Relaxed structures: Sn3Ge2Si7

Biaxial strain was applied to Sn3Ge2Si7 in the (11-20) plane. Positive strain is tensile. The atoms and the rest of the lattice relaxed, so that the only stress is the imposed one.

Sn3Ge2Si7 (P3m1), relaxed in r2SCAN+SOC:
{"group": "P3m1", "cell": {"a": 4.076, "c": 19.999}, "sites": [["Ge", "1a", 0, 0, 0.2426], ["Ge", "1b", "1/3", "2/3", 0.5425], ["Si", "1a", 0, 0, 0.7578], ["Si", "1a", 0, 0, 0.8751], ["Si", "1b", "1/3", "2/3", 0.4224], ["Si", "1b", "1/3", "2/3", 0.9104], ["Si", "1c", "2/3", "1/3", 0.0883], ["Si", "1c", "2/3", "1/3", 0.2053], ["Si", "1c", "2/3", "1/3", 0.5801], ["Sn", "1a", 0, 0, 0.3751], ["Sn", "1b", "1/3", "2/3", 0.0405], ["Sn", "1c", "2/3", "1/3", 0.71]]}

Sn3Ge2Si7 (P3m1), -2% biaxial strain in the (11-20) plane, relaxed in r2SCAN:
{"group": "Cm", "cell": {"a": 6.921, "b": 4.122, "c": 19.602, "beta": 90.0}, "sites": [["Ge", "2a", 0.002, 0, 0.2422], ["Ge", "2a", 0.3319, 0, 0.543], ["Si", "2a", 0.0016, 0, 0.7574], ["Si", "2a", 0.1664, 0.5, 0.2059], ["Si", "2a", 0.1675, 0.5, 0.5796], ["Si", "2a", 0.1681, 0.5, 0.088], ["Si", "2a", 0.3348, 0, 0.9099], ["Si", "2a", 0.3349, 0, 0.4221], ["Si", "2a", 0.4995, 0.5, 0.8757], ["Sn", "2a", 0.1645, 0.5, 0.7102], ["Sn", "2a", 0.331, 0, 0.0408], ["Sn", "2a", 0.4978, 0.5, 0.3752]]}

Sn3Ge2Si7 (P3m1), -2% biaxial strain in the (11-20) plane, relaxed in PBEsol:
{"group": "Cm", "cell": {"a": 6.905, "b": 4.124, "c": 19.539, "beta": 90.0}, "sites": [["Ge", "2a", 0.0025, 0, 0.2417], ["Ge", "2a", 0.3314, 0, 0.5434], ["Si", "2a", 0.0018, 0, 0.7578], ["Si", "2a", 0.166, 0.5, 0.206], ["Si", "2a", 0.1679, 0.5, 0.5797], ["Si", "2a", 0.1688, 0.5, 0.0878], ["Si", "2a", 0.3353, 0, 0.9094], ["Si", "2a", 0.3355, 0, 0.4222], ["Si", "2a", 0.4989, 0.5, 0.8762], ["Sn", "2a", 0.1638, 0.5, 0.7104], ["Sn", "2a", 0.3308, 0, 0.0404], ["Sn", "2a", 0.4975, 0.5, 0.375]]}

Sn3Ge2Si7 (P3m1), -2% biaxial strain in the (11-20) plane, relaxed in r2SCAN+SOC:
{"group": "Cm", "cell": {"a": 6.919, "b": 4.121, "c": 19.6, "beta": 90.0}, "sites": [["Ge", "2a", 0.0023, 0, 0.2422], ["Ge", "2a", 0.3321, 0, 0.543], ["Si", "2a", 0.0014, 0, 0.7574], ["Si", "2a", 0.1667, 0.5, 0.2059], ["Si", "2a", 0.1677, 0.5, 0.5797], ["Si", "2a", 0.1679, 0.5, 0.088], ["Si", "2a", 0.3347, 0, 0.4221], ["Si", "2a", 0.3349, 0, 0.9099], ["Si", "2a", 0.4996, 0.5, 0.8757], ["Sn", "2a", 0.1643, 0.5, 0.7102], ["Sn", "2a", 0.3308, 0, 0.0408], ["Sn", "2a", 0.4976, 0.5, 0.3752]]}

Sn3Ge2Si7 (P3m1), -1% biaxial strain in the (11-20) plane, relaxed in r2SCAN:
{"group": "Cm", "cell": {"a": 6.991, "b": 4.098, "c": 19.802, "beta": 90.0}, "sites": [["Ge", "2a", 0.0009, 0, 0.2424], ["Ge", "2a", 0.3327, 0, 0.5427], ["Si", "2a", 0.0008, 0, 0.7576], ["Si", "2a", 0.1666, 0.5, 0.2056], ["Si", "2a", 0.167, 0.5, 0.5799], ["Si", "2a", 0.1673, 0.5, 0.0881], ["Si", "2a", 0.334, 0, 0.9102], ["Si", "2a", 0.3341, 0, 0.4223], ["Si", "2a", 0.4998, 0.5, 0.8754], ["Sn", "2a", 0.1657, 0.5, 0.7101], ["Sn", "2a", 0.3322, 0, 0.0406], ["Sn", "2a", 0.499, 0.5, 0.3751]]}

Sn3Ge2Si7 (P3m1), -1% biaxial strain in the (11-20) plane, relaxed in PBEsol:
{"group": "Cm", "cell": {"a": 6.976, "b": 4.096, "c": 19.738, "beta": 90.0}, "sites": [["Ge", "2a", 0.0011, 0, 0.2421], ["Ge", "2a", 0.3321, 0, 0.5432], ["Si", "2a", 0.001, 0, 0.7578], ["Si", "2a", 0.1662, 0.5, 0.2057], ["Si", "2a", 0.167, 0.5, 0.5799], ["Si", "2a", 0.1679, 0.5, 0.088], ["Si", "2a", 0.3341, 0, 0.9098], ["Si", "2a", 0.3347, 0, 0.4224], ["Si", "2a", 0.4993, 0.5, 0.8758], ["Sn", "2a", 0.1654, 0.5, 0.7101], ["Sn", "2a", 0.3322, 0, 0.0403], ["Sn", "2a", 0.4989, 0.5, 0.3749]]}

Sn3Ge2Si7 (P3m1), -1% biaxial strain in the (11-20) plane, relaxed in r2SCAN+SOC:
{"group": "Cm", "cell": {"a": 6.99, "b": 4.098, "c": 19.8, "beta": 90.0}, "sites": [["Ge", "2a", 0.0009, 0, 0.2424], ["Ge", "2a", 0.3328, 0, 0.5427], ["Si", "2a", 0.0007, 0, 0.7576], ["Si", "2a", 0.1666, 0.5, 0.2056], ["Si", "2a", 0.1671, 0.5, 0.5799], ["Si", "2a", 0.1674, 0.5, 0.0881], ["Si", "2a", 0.334, 0, 0.9102], ["Si", "2a", 0.334, 0, 0.4223], ["Si", "2a", 0.4998, 0.5, 0.8754], ["Sn", "2a", 0.1656, 0.5, 0.7101], ["Sn", "2a", 0.3322, 0, 0.0406], ["Sn", "2a", 0.4989, 0.5, 0.3751]]}

Sn3Ge2Si7 (P3m1), +1% biaxial strain in the (11-20) plane, relaxed in r2SCAN:
{"group": "Cm", "cell": {"a": 7.133, "b": 4.058, "c": 20.202, "beta": 90.0}, "sites": [["Ge", "2a", 0.0007, 0, 0.7572], ["Ge", "2a", 0.1662, 0.5, 0.4577], ["Si", "2a", 0.0007, 0, 0.2421], ["Si", "2a", 0.1671, 0.5, 0.0895], ["Si", "2a", 0.1673, 0.5, 0.5774], ["Si", "2a", 0.3332, 0, 0.795], ["Si", "2a", 0.3337, 0, 0.4197], ["Si", "2a", 0.334, 0, 0.9116], ["Si", "2a", 0.4998, 0.5, 0.1252], ["Sn", "2a", 0.1658, 0.5, 0.9596], ["Sn", "2a", 0.3325, 0, 0.2901], ["Sn", "2a", 0.4991, 0.5, 0.625]]}

Sn3Ge2Si7 (P3m1), +1% biaxial strain in the (11-20) plane, relaxed in PBEsol:
{"group": "Cm", "cell": {"a": 7.116, "b": 4.046, "c": 20.137, "beta": 90.0}, "sites": [["Ge", "2a", 0.0008, 0, 0.7574], ["Ge", "2a", 0.1659, 0.5, 0.4572], ["Si", "2a", 0.001, 0, 0.242], ["Si", "2a", 0.1672, 0.5, 0.0897], ["Si", "2a", 0.1676, 0.5, 0.5771], ["Si", "2a", 0.333, 0, 0.7949], ["Si", "2a", 0.3338, 0, 0.4198], ["Si", "2a", 0.3343, 0, 0.9116], ["Si", "2a", 0.4997, 0.5, 0.125], ["Sn", "2a", 0.1656, 0.5, 0.9599], ["Sn", "2a", 0.3323, 0, 0.2903], ["Sn", "2a", 0.4987, 0.5, 0.6252]]}

Sn3Ge2Si7 (P3m1), +1% biaxial strain in the (11-20) plane, relaxed in r2SCAN+SOC:
{"group": "Cm", "cell": {"a": 7.131, "b": 4.058, "c": 20.2, "beta": 90.0}, "sites": [["Ge", "2a", 0.0007, 0, 0.7572], ["Ge", "2a", 0.1662, 0.5, 0.4577], ["Si", "2a", 0.0007, 0, 0.2421], ["Si", "2a", 0.1671, 0.5, 0.0894], ["Si", "2a", 0.1674, 0.5, 0.5774], ["Si", "2a", 0.3332, 0, 0.795], ["Si", "2a", 0.3337, 0, 0.4196], ["Si", "2a", 0.334, 0, 0.9116], ["Si", "2a", 0.4998, 0.5, 0.1252], ["Sn", "2a", 0.1658, 0.5, 0.9596], ["Sn", "2a", 0.3325, 0, 0.2901], ["Sn", "2a", 0.4991, 0.5, 0.625]]}

Sn3Ge2Si7 (P3m1), +2% biaxial strain in the (11-20) plane, relaxed in r2SCAN:
{"group": "Cm", "cell": {"a": 7.203, "b": 4.042, "c": 20.402, "beta": 90.0}, "sites": [["Ge", "2a", 0.0011, 0, 0.7572], ["Ge", "2a", 0.1658, 0.5, 0.4579], ["Si", "2a", 0.0013, 0, 0.2419], ["Si", "2a", 0.1674, 0.5, 0.0893], ["Si", "2a", 0.168, 0.5, 0.5773], ["Si", "2a", 0.333, 0, 0.7953], ["Si", "2a", 0.3339, 0, 0.4195], ["Si", "2a", 0.3346, 0, 0.9115], ["Si", "2a", 0.4996, 0.5, 0.1254], ["Sn", "2a", 0.165, 0.5, 0.9596], ["Sn", "2a", 0.3317, 0, 0.2901], ["Sn", "2a", 0.4984, 0.5, 0.625]]}

Sn3Ge2Si7 (P3m1), +2% biaxial strain in the (11-20) plane, relaxed in PBEsol:
{"group": "Cm", "cell": {"a": 7.187, "b": 4.027, "c": 20.337, "beta": 90.0}, "sites": [["Ge", "2a", 0.0014, 0, 0.7573], ["Ge", "2a", 0.1655, 0.5, 0.4574], ["Si", "2a", 0.0017, 0, 0.2418], ["Si", "2a", 0.1676, 0.5, 0.0895], ["Si", "2a", 0.1682, 0.5, 0.577], ["Si", "2a", 0.3328, 0, 0.7952], ["Si", "2a", 0.3341, 0, 0.4196], ["Si", "2a", 0.335, 0, 0.9115], ["Si", "2a", 0.4995, 0.5, 0.1252], ["Sn", "2a", 0.1647, 0.5, 0.96], ["Sn", "2a", 0.3315, 0, 0.2903], ["Sn", "2a", 0.4979, 0.5, 0.6252]]}

Sn3Ge2Si7 (P3m1), +2% biaxial strain in the (11-20) plane, relaxed in r2SCAN+SOC:
{"group": "Cm", "cell": {"a": 7.201, "b": 4.041, "c": 20.4, "beta": 90.0}, "sites": [["Ge", "2a", 0.0011, 0, 0.7571], ["Ge", "2a", 0.1658, 0.5, 0.4579], ["Si", "2a", 0.0013, 0, 0.242], ["Si", "2a", 0.1674, 0.5, 0.0893], ["Si", "2a", 0.168, 0.5, 0.5773], ["Si", "2a", 0.333, 0, 0.7953], ["Si", "2a", 0.3339, 0, 0.4195], ["Si", "2a", 0.3346, 0, 0.9115], ["Si", "2a", 0.4996, 0.5, 0.1254], ["Sn", "2a", 0.165, 0.5, 0.9596], ["Sn", "2a", 0.3317, 0, 0.2901], ["Sn", "2a", 0.4984, 0.5, 0.625]]}

Sn3Ge2Si7 (P3m1), +2% biaxial strain in the (11-20) plane, other dimensions held, relaxed in r2SCAN:
{"group": "Cm", "cell": {"a": 7.203, "b": 4.077, "c": 20.402, "beta": 90.0}, "sites": [["Ge", "2a", 0.0008, 0, 0.7572], ["Ge", "2a", 0.1661, 0.5, 0.4578], ["Si", "2a", 0.0009, 0, 0.2421], ["Si", "2a", 0.1671, 0.5, 0.0893], ["Si", "2a", 0.1676, 0.5, 0.5774], ["Si", "2a", 0.3331, 0, 0.7953], ["Si", "2a", 0.3337, 0, 0.4195], ["Si", "2a", 0.3342, 0, 0.9117], ["Si", "2a", 0.4998, 0.5, 0.1254], ["Sn", "2a", 0.1655, 0.5, 0.9595], ["Sn", "2a", 0.3322, 0, 0.2899], ["Sn", "2a", 0.4989, 0.5, 0.6248]]}

Sn3Ge2Si7 (P3m1), +2% biaxial strain in the (11-20) plane, other dimensions held, relaxed in PBEsol:
{"group": "Cm", "cell": {"a": 7.187, "b": 4.068, "c": 20.337, "beta": 90.0}, "sites": [["Ge", "2a", 0.0009, 0, 0.7574], ["Ge", "2a", 0.1659, 0.5, 0.4573], ["Si", "2a", 0.0012, 0, 0.242], ["Si", "2a", 0.1673, 0.5, 0.0896], ["Si", "2a", 0.1678, 0.5, 0.5771], ["Si", "2a", 0.3329, 0, 0.7952], ["Si", "2a", 0.3338, 0, 0.4196], ["Si", "2a", 0.3345, 0, 0.9117], ["Si", "2a", 0.4997, 0.5, 0.1252], ["Sn", "2a", 0.1654, 0.5, 0.9598], ["Sn", "2a", 0.3321, 0, 0.2901], ["Sn", "2a", 0.4985, 0.5, 0.625]]}

Sn3Ge2Si7 (P3m1), +2% biaxial strain in the (11-20) plane, other dimensions held, relaxed in r2SCAN+SOC:
{"group": "Cm", "cell": {"a": 7.201, "b": 4.076, "c": 20.4, "beta": 90.0}, "sites": [["Ge", "2a", 0.0008, 0, 0.7572], ["Ge", "2a", 0.1661, 0.5, 0.4578], ["Si", "2a", 0.0009, 0, 0.2421], ["Si", "2a", 0.1671, 0.5, 0.0893], ["Si", "2a", 0.1676, 0.5, 0.5774], ["Si", "2a", 0.3331, 0, 0.7953], ["Si", "2a", 0.3337, 0, 0.4195], ["Si", "2a", 0.3342, 0, 0.9117], ["Si", "2a", 0.4998, 0.5, 0.1254], ["Sn", "2a", 0.1655, 0.5, 0.9595], ["Sn", "2a", 0.3322, 0, 0.2899], ["Sn", "2a", 0.4989, 0.5, 0.6248]]}
